Relaxed structures: MgZnO2

The crystal structure of MgZnO2 was changed from Pmm2 to R-3m or P3m1. The composition was held, and the atoms and the lattice relaxed within each structure's symmetry.

MgZnO2 (Pmm2), relaxed in PBEsol (VASP):
{"group": "Pmm2", "cell": {"a": 3.233, "b": 9.659, "c": 4.562}, "sites": [["Mg", "1d", 0.5, 0.5, 0.4917], ["Mg", "2g", 0, 0.3321, 0.9961], ["O", "1b", 0, 0.5, 0.2442], ["O", "1c", 0.5, 0, 0.7542], ["O", "2g", 0, 0.1677, 0.2521], ["O", "2h", 0.5, 0.3354, 0.7498], ["Zn", "1a", 0, 0, 0.0065], ["Zn", "2h", 0.5, 0.1671, 0.5038]]}
